Relaxed structures: Cs4SiGeS6

Hydrostatic pressure was applied to Cs4SiGeS6. The atoms and the lattice relaxed at each pressure.

Cs4SiGeS6 (Cm), relaxed in HSE06:
{"group": "Cm", "cell": {"a": 14.036, "b": 7.253, "c": 10.19, "beta": 125.91}, "sites": [["Cs", "2a", 0.0789, 0, 0.3602], ["Cs", "2a", 0.1953, 0.5, 0.8183], ["Cs", "2a", 0.3039, 0, 0.187], ["Cs", "2a", 0.4165, 0.5, 0.6366], ["Ge", "2a", 0.3866, 0, 0.8247], ["S", "2a", 0.1097, 0.5, 0.3735], ["S", "2a", 0.2157, 0, 0.7804], ["S", "2a", 0.2797, 0.5, 0.2211], ["S", "2a", 0.3891, 0, 0.6147], ["S", "4b", 0.0056, 0.2741, 0.0052], ["Si", "2a", 0.1135, 0.5, 0.1731]]}

Cs4SiGeS6 (Cm), at 2 GPa, relaxed in HSE06:
{"group": "Cm", "cell": {"a": 13.442, "b": 7.005, "c": 9.721, "beta": 124.58}, "sites": [["Cs", "2a", 0.0772, 0, 0.3588], ["Cs", "2a", 0.2002, 0.5, 0.8154], ["Cs", "2a", 0.3006, 0, 0.1866], ["Cs", "2a", 0.4186, 0.5, 0.6402], ["Ge", "2a", 0.3858, 0, 0.8203], ["S", "2a", 0.109, 0.5, 0.3861], ["S", "2a", 0.2102, 0, 0.7775], ["S", "2a", 0.2839, 0.5, 0.2224], ["S", "2a", 0.3912, 0, 0.6037], ["S", "4b", 0.0048, 0.2666, 0.0058], ["Si", "2a", 0.1139, 0.5, 0.1774]]}

Cs4SiGeS6 (Cm), at 2 GPa, relaxed in PBEsol:
{"group": "Cm", "cell": {"a": 13.111, "b": 6.878, "c": 9.518, "beta": 123.73}, "sites": [["Cs", "2a", 0.0794, 0, 0.3588], ["Cs", "2a", 0.2025, 0.5, 0.8194], ["Cs", "2a", 0.2987, 0, 0.1825], ["Cs", "2a", 0.4166, 0.5, 0.641], ["Ge", "2a", 0.3853, 0, 0.8171], ["S", "2a", 0.1071, 0.5, 0.3924], ["S", "2a", 0.2056, 0, 0.7736], ["S", "2a", 0.2882, 0.5, 0.2261], ["S", "2a", 0.3933, 0, 0.5973], ["S", "4b", 0.0047, 0.2609, 0.0059], ["Si", "2a", 0.114, 0.5, 0.1801]]}

Cs4SiGeS6 (Cm), at 2 GPa, relaxed in r2SCAN:
{"group": "Cm", "cell": {"a": 13.277, "b": 7.001, "c": 9.638, "beta": 123.66}, "sites": [["Cs", "2a", 0.0781, 0, 0.3582], ["Cs", "2a", 0.2037, 0.5, 0.8181], ["Cs", "2a", 0.2976, 0, 0.1838], ["Cs", "2a", 0.4177, 0.5, 0.6414], ["Ge", "2a", 0.3863, 0, 0.819], ["S", "2a", 0.1065, 0.5, 0.3877], ["S", "2a", 0.2091, 0, 0.7758], ["S", "2a", 0.2848, 0.5, 0.2237], ["S", "2a", 0.3939, 0, 0.6023], ["S", "4b", 0.0045, 0.2662, 0.0058], ["Si", "2a", 0.1132, 0.5, 0.1785]]}

Cs4SiGeS6 (Cm), at 4 GPa, relaxed in HSE06:
{"group": "Cm", "cell": {"a": 12.963, "b": 6.842, "c": 9.425, "beta": 123.02}, "sites": [["Cs", "2a", 0.0799, 0, 0.3607], ["Cs", "2a", 0.204, 0.5, 0.8194], ["Cs", "2a", 0.2975, 0, 0.182], ["Cs", "2a", 0.416, 0.5, 0.6392], ["Ge", "2a", 0.3863, 0, 0.8179], ["S", "2a", 0.1054, 0.5, 0.3921], ["S", "2a", 0.2062, 0, 0.7748], ["S", "2a", 0.2873, 0.5, 0.2244], ["S", "2a", 0.3955, 0, 0.598], ["S", "4b", 0.0044, 0.2621, 0.0059], ["Si", "2a", 0.1131, 0.5, 0.1796]]}

Cs4SiGeS6 (Cm), at 4 GPa, relaxed in PBEsol:
{"group": "Cm", "cell": {"a": 12.6, "b": 6.727, "c": 9.224, "beta": 121.72}, "sites": [["Cs", "2a", 0.084, 0, 0.3611], ["Cs", "2a", 0.2062, 0.5, 0.8255], ["Cs", "2a", 0.2955, 0, 0.176], ["Cs", "2a", 0.4122, 0.5, 0.6393], ["Ge", "2a", 0.3865, 0, 0.8145], ["S", "2a", 0.1017, 0.5, 0.3981], ["S", "2a", 0.2014, 0, 0.7701], ["S", "2a", 0.2918, 0.5, 0.2291], ["S", "2a", 0.3997, 0, 0.5919], ["S", "4b", 0.0042, 0.2572, 0.006], ["Si", "2a", 0.1126, 0.5, 0.1824]]}

Cs4SiGeS6 (Cm), at 4 GPa, relaxed in r2SCAN:
{"group": "Cm", "cell": {"a": 12.811, "b": 6.845, "c": 9.357, "beta": 121.97}, "sites": [["Cs", "2a", 0.0816, 0, 0.3607], ["Cs", "2a", 0.2066, 0.5, 0.8225], ["Cs", "2a", 0.2951, 0, 0.1789], ["Cs", "2a", 0.4144, 0.5, 0.6395], ["Ge", "2a", 0.387, 0, 0.8168], ["S", "2a", 0.1025, 0.5, 0.3932], ["S", "2a", 0.2054, 0, 0.7733], ["S", "2a", 0.2881, 0.5, 0.2258], ["S", "2a", 0.3986, 0, 0.597], ["S", "4b", 0.0042, 0.2622, 0.0058], ["Si", "2a", 0.1123, 0.5, 0.1805]]}

Cs4SiGeS6 (Cm), at 8 GPa, relaxed in HSE06:
{"group": "Cm", "cell": {"a": 12.243, "b": 6.611, "c": 9.016, "beta": 120.15}, "sites": [["Cs", "2a", 0.087, 0, 0.3643], ["Cs", "2a", 0.2079, 0.5, 0.8284], ["Cs", "2a", 0.2938, 0, 0.1728], ["Cs", "2a", 0.4093, 0.5, 0.6363], ["Ge", "2a", 0.3878, 0, 0.8143], ["S", "2a", 0.0979, 0.5, 0.4001], ["S", "2a", 0.2, 0, 0.7698], ["S", "2a", 0.293, 0.5, 0.2292], ["S", "2a", 0.404, 0, 0.5901], ["S", "4b", 0.0039, 0.2566, 0.0059], ["Si", "2a", 0.1115, 0.5, 0.1828]]}

Cs4SiGeS6 (Cm), at 8 GPa, relaxed in PBEsol:
{"group": "Cm", "cell": {"a": 11.936, "b": 6.499, "c": 8.865, "beta": 118.99}, "sites": [["Cs", "2a", 0.0922, 0, 0.3639], ["Cs", "2a", 0.209, 0.5, 0.8361], ["Cs", "2a", 0.2927, 0, 0.1654], ["Cs", "2a", 0.4046, 0.5, 0.6371], ["Ge", "2a", 0.3878, 0, 0.8103], ["S", "2a", 0.0937, 0.5, 0.4057], ["S", "2a", 0.1947, 0, 0.7636], ["S", "2a", 0.2979, 0.5, 0.2355], ["S", "2a", 0.4091, 0, 0.5846], ["S", "4b", 0.0036, 0.2522, 0.0059], ["Si", "2a", 0.1111, 0.5, 0.1859]]}

Cs4SiGeS6 (Cm), at 8 GPa, relaxed in r2SCAN:
{"group": "Cm", "cell": {"a": 12.173, "b": 6.619, "c": 8.994, "beta": 119.47}, "sites": [["Cs", "2a", 0.0881, 0, 0.3643], ["Cs", "2a", 0.2089, 0.5, 0.8305], ["Cs", "2a", 0.2928, 0, 0.1708], ["Cs", "2a", 0.4083, 0.5, 0.6366], ["Ge", "2a", 0.3882, 0, 0.8135], ["S", "2a", 0.0963, 0.5, 0.4007], ["S", "2a", 0.1996, 0, 0.7687], ["S", "2a", 0.2935, 0.5, 0.2303], ["S", "2a", 0.4058, 0, 0.5896], ["S", "4b", 0.0038, 0.2569, 0.0058], ["Si", "2a", 0.111, 0.5, 0.1834]]}
